InSc2AlSb4 (R3m)

This crystal was modelled from InGa2AlSb4 (R3m; itself made from GaSb by substitution) by replacing Ga by Sc.

r2SCAN: meta-GGA DFT (our DFT code), gave the structure
HSE06: hybrid DFT (our DFT code), at the r2SCAN geometry
PBEsol: plane-wave DFT (our DFT code), relaxed for itself

Computing times, on virtual CPUs of a shared AMD EPYC server
Method | k-points | One run
r2SCAN (our DFT code) | 10×10×10 | 2.8 min on 2 CPUs
PBEsol (our DFT code) | 10×10×10 | 2.9 min on 1 CPU
HISS (our DFT code) | 6×6×6 | 66 s on 8 CPUs
HSE06 (our DFT code) | 6×6×6 | 62 s on 8 CPUs
One run is the wall time to compute the 8-atom cell from scratch, at fixed geometry with those k-points, plus any analysis of its bands, orbitals and charges, which differs between methods.

A machine-learned potential finds that this structure, once disturbed, distorts and gains at least 76 meV per atom. Spin-orbit coupling is left out of the properties listed below, though the crystal holds Sb.

Band gap (eV): r2SCAN gives 0.80, HSE06 gives 1.06, PBEsol gives 0.51
Formation energy (eV/atom): r2SCAN gives −0.429, PBEsol gives −0.223
Volume per atom (Å³): r2SCAN gives 33.97, PBEsol gives 33.20
Harmonic-mean electron mass (m_e): r2SCAN gives 1.637, PBEsol gives 1.355
Harmonic-mean hole mass (m_e): r2SCAN gives 0.24, PBEsol gives 0.23

In r2SCAN the gap is indirect; the valence edge is mainly Sb p; the conduction edge is mainly Sc d. GAM in the program VASP disagrees on the formation energy, giving 0.079 eV/atom.

At 0 K, the machine-learned potential SevenNet-0 finds no imaginary vibration in a supercell of 32 atoms.

The crystal is trigonal (R3m). Its primitive cell in extended XYZ format, in Å:
8
Lattice="-4.539 0 0 2.2695 -3.9309 0 2.2695 1.3103 15.2324" pbc="T T T"
Al 0 0 11.406
Sc 0 -2.621 15.168
Sc 0 -2.621 3.845
In 2.269 -1.31 7.755
Sb 0 0 2.79
Sb 0 -2.621 6.712
Sb 2.269 -1.31 10.594
Sb 0 0 14.086